Relaxed structures: MnCoAl2

The outermost plane of Al on both faces of a (110) film of MnCoAl2 was replaced by Ga, In or Sn. The film has 16 atoms in its cell. They relaxed, at the in-plane lattice that an earlier step gave it.

A (110) film of MnCoAl2, about 8 Å thick, spin-polarized, relaxed in PBEsol:
16
Lattice="6.1042 0 0 0 3.9525 0 0 0 18.9427" pbc="T T F"
Al 1.671 1.976 6.389
Al 4.433 1.976 6.389
Mn 0 0 6.591
Co 3.052 0 6.564
Mn 0 1.976 8.432
Al 1.643 0 8.491
Al 4.462 0 8.491
Co 3.052 1.976 8.491
Mn 0 0 10.51
Co 3.052 0 10.451
Al 1.643 1.976 10.451
Al 4.462 1.976 10.451
Mn 0 1.976 12.352
Co 3.052 1.976 12.378
Al 1.671 0 12.554
Al 4.433 0 12.554

A (110) film of MnCoAl2, about 8 Å thick, with Ga for the outermost Al, spin-polarized, relaxed in PBEsol:
16
Lattice="6.1042 0 0 0 3.9525 0 0 0 19.1648" pbc="T T F"
Ga 1.656 1.976 6.474
Ga 4.449 1.976 6.474
Mn 0 0 6.666
Co 3.052 0 6.665
Al 1.648 0 8.602
Al 4.457 0 8.602
Mn 0 1.976 8.563
Co 3.052 1.976 8.604
Mn 0 0 10.602
Co 3.052 0 10.56
Al 1.648 1.976 10.563
Al 4.457 1.976 10.563
Mn 0 1.976 12.498
Co 3.052 1.976 12.5
Ga 1.656 0 12.691
Ga 4.449 0 12.691

A (110) film of MnCoAl2, about 8 Å thick, with In for the outermost Al, spin-polarized, relaxed in PBEsol:
16
Lattice="6.1042 0 0 0 3.9525 0 0 0 19.1648" pbc="T T F"
In 1.588 1.976 6.051
In 4.516 1.976 6.051
Co 3.052 0 6.692
Mn 0 0 6.772
Al 1.665 0 8.632
Al 4.439 0 8.632
Mn 0 1.976 8.553
Co 3.052 1.976 8.554
Al 1.665 1.976 10.533
Al 4.439 1.976 10.533
Mn 0 0 10.612
Co 3.052 0 10.61
Mn 0 1.976 12.393
Co 3.052 1.976 12.473
In 1.588 0 13.114
In 4.516 0 13.114

A (110) film of MnCoAl2, about 8 Å thick, with Sn for the outermost Al, spin-polarized, relaxed in PBEsol:
16
Lattice="6.1042 0 0 0 3.9525 0 0 0 19.1648" pbc="T T F"
Sn 1.582 1.976 6.168
Sn 4.523 1.976 6.168
Mn 0 0 6.725
Co 3.052 0 6.67
Co 3.052 1.976 8.547
Al 1.663 0 8.626
Al 4.442 0 8.626
Mn 0 1.976 8.6
Al 1.663 1.976 10.538
Al 4.442 1.976 10.538
Mn 0 0 10.565
Co 3.052 0 10.618
Mn 0 1.976 12.439
Co 3.052 1.976 12.495
Sn 1.582 0 12.996
Sn 4.523 0 12.996
